In2Cu3SnSb3 (Cm)

In2Cu3SnSb3 was built from In2Au3SnSb3 (Cm; itself made from AuIn2 by substitution) by replacing Au by Cu.

Structure relaxed by PBEsol in the program GPAW.

Computing times, on virtual CPUs of a shared Intel Xeon server
Method | k-points | One run
PBEsol (GPAW) | 6×6×5 | 3.1 min on 8 CPUs
One run is the wall time to compute the 9-atom cell from scratch, at fixed geometry with those k-points, plus any analysis of its bands, orbitals and charges, which differs between methods.

In a related crystal, the density of states at E_F still moved on a denser k-mesh. The density of states is a broadened average over interpolated bands, and can be 20% or more from the value at the Fermi level itself.

The crystal is monoclinic (Cm). Its primitive cell in POSCAR format:
In2Cu3SnSb3
1.0
7.6803 -2.2444 -0.1414
7.6803 2.2444 -0.1414
-2.892 0 5.7465
In Sn Sb Cu
2 1 3 3
Direct
0.8274 0.8274 0.0803
0.171 0.171 0.9145
0.8329 0.8329 0.5905
0.4879 0.4879 0.2403
0.1714 0.1714 0.4135
0.5098 0.5098 0.7608
0.0012 0.0012 0.0061
0.3366 0.3366 0.3487
0.6619 0.6619 0.6453

Method | Formation energy (eV/atom) | Volume per atom (Å³) | Density of states at E_F (states/eV per atom)
PBEsol | 0.030 | 21.81 | 0.42

It has no band gap in PBEsol. The machine-learned potential PET-OMat-S has no result, as it relaxes the parent to another structure.

In PBEsol it is unstable against its elements.